Relaxed structures: SnGeO4

Hydrostatic pressure was applied to SnGeO4. The atoms and the lattice relaxed at each pressure.

SnGeO4 (I-4m2), relaxed in r2SCAN (VASP):
{"group": "I-4m2", "cell": {"a": 3.863, "c": 9.685}, "sites": [["Ge", "2a", 0, 0, 0], ["O", "4e", 0, 0, 0.1924], ["O", "4f", 0, 0.5, 0.5342], ["Sn", "2d", 0, 0.5, 0.75]]}

SnGeO4 (I-4m2), at 5 GPa, relaxed in r2SCAN (VASP):
{"group": "I-4m2", "cell": {"a": 3.834, "c": 9.581}, "sites": [["Ge", "2a", 0, 0, 0], ["O", "4e", 0, 0, 0.1935], ["O", "4f", 0, 0.5, 0.5326], ["Sn", "2d", 0, 0.5, 0.75]]}

SnGeO4 (I-4m2), at 5 GPa, relaxed in PBEsol (VASP):
{"group": "I-4m2", "cell": {"a": 3.843, "c": 9.613}, "sites": [["Ge", "2a", 0, 0, 0], ["O", "4e", 0, 0, 0.193], ["O", "4f", 0, 0.5, 0.5334], ["Sn", "2d", 0, 0.5, 0.75]]}

SnGeO4 (I-4m2), at 10 GPa, relaxed in r2SCAN (VASP):
{"group": "I-4m2", "cell": {"a": 3.81, "c": 9.472}, "sites": [["Ge", "2a", 0, 0, 0], ["O", "4e", 0, 0, 0.1946], ["O", "4f", 0, 0.5, 0.5309], ["Sn", "2d", 0, 0.5, 0.75]]}

SnGeO4 (I-4m2), at 10 GPa, relaxed in PBEsol (VASP):
{"group": "I-4m2", "cell": {"a": 3.816, "c": 9.501}, "sites": [["Ge", "2a", 0, 0, 0], ["O", "4e", 0, 0, 0.1942], ["O", "4f", 0, 0.5, 0.5316], ["Sn", "2d", 0, 0.5, 0.75]]}

SnGeO4 (I-4m2), at 15 GPa, relaxed in r2SCAN (VASP):
{"group": "I-4m2", "cell": {"a": 3.789, "c": 9.364}, "sites": [["Ge", "2a", 0, 0, 0], ["O", "4e", 0, 0, 0.1958], ["O", "4f", 0, 0.5, 0.5292], ["Sn", "2d", 0, 0.5, 0.75]]}

SnGeO4 (I-4m2), at 15 GPa, relaxed in PBEsol (VASP):
{"group": "I-4m2", "cell": {"a": 3.794, "c": 9.384}, "sites": [["Ge", "2a", 0, 0, 0], ["O", "4e", 0, 0, 0.1955], ["O", "4f", 0, 0.5, 0.5298], ["Sn", "2d", 0, 0.5, 0.75]]}

SnGeO4 (I-4m2), at 20 GPa, relaxed in r2SCAN (VASP):
{"group": "I-4m2", "cell": {"a": 3.773, "c": 9.252}, "sites": [["Ge", "2a", 0, 0, 0], ["O", "4e", 0, 0, 0.1972], ["O", "4f", 0, 0.5, 0.5273], ["Sn", "2d", 0, 0.5, 0.75]]}

SnGeO4 (I-4m2), at 20 GPa, relaxed in PBEsol (VASP):
{"group": "I-4m2", "cell": {"a": 3.777, "c": 9.264}, "sites": [["Ge", "2a", 0, 0, 0], ["O", "4e", 0, 0, 0.197], ["O", "4f", 0, 0.5, 0.5278], ["Sn", "2d", 0, 0.5, 0.75]]}
